Tetragonal GePb4C4Sn from first principles

This crystal was derived from GeSi4C4Sn (I-4; itself made from SiC by substitution) by replacing Si by Pb.

How was it computed?
Structure relaxed by r2SCAN in the program VASP. Relaxed separately: PBEsol (VASP) and the machine-learned potential PET-OMat-S.

Computing times, on virtual CPUs of a shared AMD EPYC server
Method | k-points | One run
r2SCAN (VASP) | 7×7×7 | not given
r2SCAN (GPAW) | 7×7×7 | 5.5 min on 8 CPUs
PBEsol (VASP) | 7×7×7 | not given
r2SCAN+D3(BJ) (VASP) | 7×7×7 | not given
TASK (GPAW) | 7×7×7 | 3.3 min on 4 CPUs
HSE06 (VASP) | 4×4×4 | not given
PET-OMat-S | n/a | under 1 s on 1 CPU
One run is the wall time to compute the 10-atom cell from scratch, at fixed geometry with those k-points, plus any analysis of its bands, orbitals and charges, which differs between methods.

The formation energy's elemental references include diamond-cubic C.

Where are the atoms?
data_GePb4C4Sn
_symmetry_space_group_name_H-M 'I-4'
_symmetry_Int_Tables_number 82
_cell_length_a 8.602
_cell_length_b 8.602
_cell_length_c 5.466
_cell_angle_alpha 90
_cell_angle_beta 90
_cell_angle_gamma 90
loop_
_atom_site_label
_atom_site_fract_x
_atom_site_fract_y
_atom_site_fract_z
C1 0.3158 0.4039 0.2579
Pb1 0.1117 0.28 0.4658
Ge1 0.5 0 0.25
Sn1 0 0 0

What does the calculation predict?
Formation energy (eV/atom): r2SCAN gives 1.097, PBEsol gives 1.173, PET-OMat-S gives 1.156
Volume per atom (Å³): r2SCAN gives 20.22, PBEsol gives 19.90, PET-OMat-S gives 20.79
Bulk modulus (GPa): r2SCAN gives 84, PBEsol gives 84, PET-OMat-S gives 73
Shear modulus (GPa): r2SCAN gives 54, PBEsol gives 51, PET-OMat-S gives 48
Debye temperature from elasticity (K): r2SCAN gives 300, PBEsol gives 291, PET-OMat-S gives 284

It has no band gap in r2SCAN. The hybrid M06 in the program VASP has no result, as it failed a test of convergence.

What is known of its stability?
At 0 K, PBEsol finds no imaginary vibration at the zone centre. In r2SCAN it is unstable against its elements.